Monoclinic Mg8Pt4Pd2ZnAu from first principles

Mg8Pt4Pd2ZnAu was derived from Mg4Pt2PdAg (R-3m) by replacing Ag by In, then replacing 50% of the In by Zn in an ordered pattern, then replacing In by Au.

How was it computed?
The DFT code relaxed the cell in r2SCAN, with the DFT code's soft PAW datasets, plane waves to 500 eV, Gaussian smearing of 0.1 eV. A copy was also relaxed with the hybrid HSE06, PBEsol and the machine-learned potential PET-MAD-S 1.6.

Computing times, on virtual CPUs of a shared AMD EPYC server
Method | k-points | One run
r2SCAN | 7×5×5 | 96 s on 2 CPUs
PBEsol | 7×5×5 | 87 s on 1 CPU
HSE12s | 7×5×5 | 2.2 min on 12 CPUs
HSE06 | 7×5×5 | 2.3 min on 12 CPUs
PET-MAD-S 1.6 | n/a | under 1 s on 1 CPU
One run is the wall time to compute the 16-atom cell from scratch, at fixed geometry with those k-points, plus any analysis of its bands, orbitals and charges, which differs between methods.

HSE06 tends to make a metal's bands too wide and its moments too large, so a GGA is often nearer to measurement. The density of states is a broadened average over interpolated bands, and can be 20% or more from the value at the Fermi level itself.

Where are the atoms?
The crystal is monoclinic, P2/m (No. 10), with a = 7.796 Å, b = 4.460 Å, c = 7.798 Å, β = 109.9°. Its sites are Mg 2m (0.124, 0, 0.370), 2n (0.622, 1/2, 0.369), 2n (0.873, 1/2, 0.119), 2m (0.374, 0, 0.120); Pd 1a (0, 0, 0), 1e (1/2, 1/2, 0); Zn 1f (0, 1/2, 1/2); Au 1g (1/2, 0, 1/2); Pt 2m (0.244, 0, 0.746), 2n (0.247, 1/2, 0.252).

What is known of its stability?
At 0 K, PET-MAD-S 1.6 finds no imaginary vibration in a supercell of 32 atoms.

What does the calculation predict?
Property | r2SCAN | HSE06 | PBEsol | PET-MAD-S 1.6
Formation energy (eV/atom) | −0.733 | −0.793 | −0.674 | −0.745
Volume per atom (Å³) | 15.93 | 16.09 | 15.79 | 15.96
Bulk modulus (GPa) | n/a | n/a | n/a | 95
Density of states within 0.4 eV of E_F (states/eV per atom) | 0.33 | 0.30 | 0.35 | n/a

It has no band gap in r2SCAN. It has none in HSE12s or HSE06 either.